Relaxed structures: La2MnRh4Ge3

One point defect at a time was put into La2MnRh4Ge3: Rh vacancy (site 2 of 3); La vacancy; Mn-on-La antisite. The perfect cell has 30 atoms. Its lattice was held, and the atoms relaxed.

La2MnRh4Ge3 (P-4m2), spin-polarized, not the ground state, relaxed in r2SCAN:
{"group": "P-4m2", "cell": {"a": 4.211, "c": 10.504}, "sites": [["Ge", "1b", 0.5, 0.5, 0], ["Ge", "2g", 0, 0.5, 0.3755], ["La", "2g", 0, 0.5, 0.7516], ["Mn", "1a", 0, 0, 0], ["Rh", "1c", 0.5, 0.5, 0.5], ["Rh", "1d", 0, 0, 0.5], ["Rh", "2g", 0, 0.5, 0.1384]]}

La2MnRh4Ge3 (P-4m2), spin-polarized, not the ground state, relaxed in PBEsol:
{"group": "P-4m2", "cell": {"a": 4.169, "c": 10.38}, "sites": [["Ge", "1b", 0.5, 0.5, 0], ["Ge", "2g", 0, 0.5, 0.3735], ["La", "2g", 0, 0.5, 0.753], ["Mn", "1a", 0, 0, 0], ["Rh", "1c", 0.5, 0.5, 0.5], ["Rh", "1d", 0, 0, 0.5], ["Rh", "2g", 0, 0.5, 0.1357]]}

A neutral Rh vacancy (site 2 of 3) in La2MnRh4Ge3 (P-4m2), 30-atom cell, spin-polarized, not the ground state, relaxed in r2SCAN:
{"group": "C222", "cell": {"a": 5.955, "b": 17.864, "c": 10.504}, "sites": [["Ge", "2b", 0, 0.5, 0], ["Ge", "4g", 0, 0.1629, 0], ["Ge", "4k", 0.25, 0.25, 0.3692], ["Ge", "8l", 0.2386, 0.0831, 0.6129], ["La", "4k", 0.25, 0.25, 0.7566], ["La", "8l", 0.2446, 0.4169, 0.2573], ["Mn", "2a", 0, 0, 0], ["Mn", "4g", 0, 0.3395, 0], ["Rh", "2c", 0, 0.5, 0.5], ["Rh", "4h", 0, 0.1721, 0.5], ["Rh", "4h", 0, 0.3335, 0.5], ["Rh", "4k", 0.25, 0.25, 0.1297], ["Rh", "8l", 0.2471, 0.081, 0.8542]]}

A neutral Rh vacancy (site 2 of 3) in La2MnRh4Ge3 (P-4m2), 30-atom cell, spin-polarized, not the ground state, relaxed in PBEsol:
{"group": "C222", "cell": {"a": 5.896, "b": 17.687, "c": 10.38}, "sites": [["Ge", "2b", 0, 0.5, 0], ["Ge", "4g", 0, 0.1625, 0], ["Ge", "4k", 0.25, 0.25, 0.3673], ["Ge", "8l", 0.2341, 0.0818, 0.6138], ["La", "4k", 0.25, 0.25, 0.7576], ["La", "8l", 0.2418, 0.4165, 0.2547], ["Mn", "2a", 0, 0, 0], ["Mn", "4g", 0, 0.3396, 0], ["Rh", "2c", 0, 0.5, 0.5], ["Rh", "4h", 0, 0.1725, 0.5], ["Rh", "4h", 0, 0.3341, 0.5], ["Rh", "4k", 0.25, 0.25, 0.1274], ["Rh", "8l", 0.2469, 0.081, 0.8563]]}

A neutral La vacancy in La2MnRh4Ge3 (P-4m2), 30-atom cell, spin-polarized, not the ground state, relaxed in r2SCAN:
29
Lattice="4.2106 4.2106 0 -8.4211 4.2106 0 0 0 10.5036" pbc="T T T"
Ge -2.091 2.063 0.005
Ge 2.091 2.148 0.005
Mn 0.018 0.15 0.083
Mn -0.018 4.061 0.083
Ge -2.105 6.316 0.078
Rh 2.105 4.211 1.436
Rh -2.137 4.147 1.455
Rh -6.284 4.274 1.455
La -4.201 6.342 2.62
La -0.01 6.29 2.62
Ge -6.328 4.226 3.937
Ge -2.094 4.195 3.937
Ge 2.105 4.211 3.932
Rh -2.107 2.1 5.222
Rh 2.107 2.111 5.222
Rh -4.211 4.211 5.244
Rh 0.002 4.211 5.229
Rh 4.209 4.21 5.229
Rh -2.105 6.316 5.245
Ge 0 2.105 6.499
Ge -4.217 6.326 6.544
Ge 0.007 6.306 6.544
La -6.31 4.223 7.892
La -2.112 4.198 7.892
La 2.105 4.211 7.89
Rh 0 2.105 8.976
Rh -0.034 6.234 9.091
Rh -4.176 6.397 9.091
Mn -4.211 4.211 10.493

A neutral La vacancy in La2MnRh4Ge3 (P-4m2), 30-atom cell, spin-polarized, not the ground state, relaxed in PBEsol:
29
Lattice="4.1689 4.1689 0 -8.3378 4.1689 0 0 0 10.3801" pbc="T T T"
Ge -2.052 2.053 0.015
Ge 2.052 2.116 0.015
Mn 0.01 0.108 0.062
Mn -0.01 4.06 0.062
Ge -2.084 6.253 0.052
Rh -2.101 4.127 1.405
Rh -6.237 4.211 1.405
Rh 2.084 4.169 1.402
La -0.002 6.231 2.576
La -4.167 6.276 2.576
Ge -2.065 4.147 3.865
Ge -6.273 4.191 3.865
Ge 2.084 4.169 3.866
Rh -2.084 2.079 5.174
Rh 2.084 2.09 5.174
Rh -4.169 4.169 5.173
Rh 0.004 4.169 5.177
Rh 4.165 4.169 5.177
Rh -2.084 6.253 5.173
Ge 0 2.084 6.459
Ge 0.003 6.249 6.49
Ge -4.172 6.258 6.49
La -6.246 4.174 7.808
La -2.092 4.164 7.808
La 2.084 4.169 7.807
Rh 0 2.084 8.916
Rh -0.01 6.188 9.002
Rh -4.159 6.319 9.002
Mn -4.169 4.169 10.378

A neutral Mn-on-La antisite in La2MnRh4Ge3 (P-4m2), 30-atom cell, spin-polarized, not the ground state, relaxed in r2SCAN:
30
Lattice="4.2106 4.2106 0 -8.4211 4.2106 0 0 0 10.5036" pbc="T T T"
Mn -4.211 4.211 0.012
Mn -0.003 0.147 0.056
Mn 0.003 4.063 0.056
Ge -2.105 6.316 0.081
Rh -2.072 4.092 1.459
Rh 2.105 4.211 1.463
Rh -6.349 4.329 1.459
La -4.22 6.348 2.578
La 0.009 6.284 2.578
Mn 0 2.105 3.024
Ge -6.308 4.201 3.907
Ge -2.113 4.22 3.907
Ge 2.105 4.211 3.909
Rh 0.002 0.012 5.188
Rh -2.094 2.107 5.184
Rh 2.094 2.103 5.184
Rh -4.211 4.211 5.239
Rh -0.002 4.198 5.188
Rh -2.105 6.316 5.242
Ge 0 2.105 6.495
Ge -4.22 6.325 6.544
Ge 0.01 6.307 6.544
La -6.308 4.211 7.902
La -2.113 4.211 7.902
La 2.105 4.211 7.87
Rh 0 2.105 8.937
Rh -0.026 6.248 9.089
Rh -4.184 6.383 9.089
Ge -2.069 2.059 10.481
Ge 2.069 2.152 10.481

A neutral Mn-on-La antisite in La2MnRh4Ge3 (P-4m2), 30-atom cell, spin-polarized, not the ground state, relaxed in PBEsol:
30
Lattice="4.1689 4.1689 0 -8.3378 4.1689 0 0 0 10.3801" pbc="T T T"
Mn -0.012 0.128 0.046
Mn 0.012 4.041 0.046
Mn -4.169 4.169 0.011
Ge -2.084 6.253 0.069
Rh -2.039 4.078 1.406
Rh 2.084 4.169 1.42
Rh -6.299 4.26 1.406
La 0.02 6.23 2.538
La -4.189 6.277 2.538
Mn 0 2.084 3.029
Ge -6.253 4.163 3.835
Ge -2.084 4.175 3.835
Ge 2.084 4.169 3.837
Rh -0.001 0.012 5.128
Rh -2.071 2.086 5.127
Rh 2.071 2.083 5.127
Rh 0.001 4.157 5.128
Rh -4.169 4.169 5.17
Rh -2.084 6.253 5.175
Ge 0 2.084 6.446
Ge 0.011 6.245 6.488
Ge -4.18 6.262 6.488
La -6.247 4.163 7.814
La -2.091 4.175 7.814
La 2.084 4.169 7.786
Rh 0 2.084 8.871
Rh -0.014 6.192 9.005
Rh -4.155 6.314 9.005
Ge -2.038 2.043 10.365
Ge 2.038 2.126 10.365
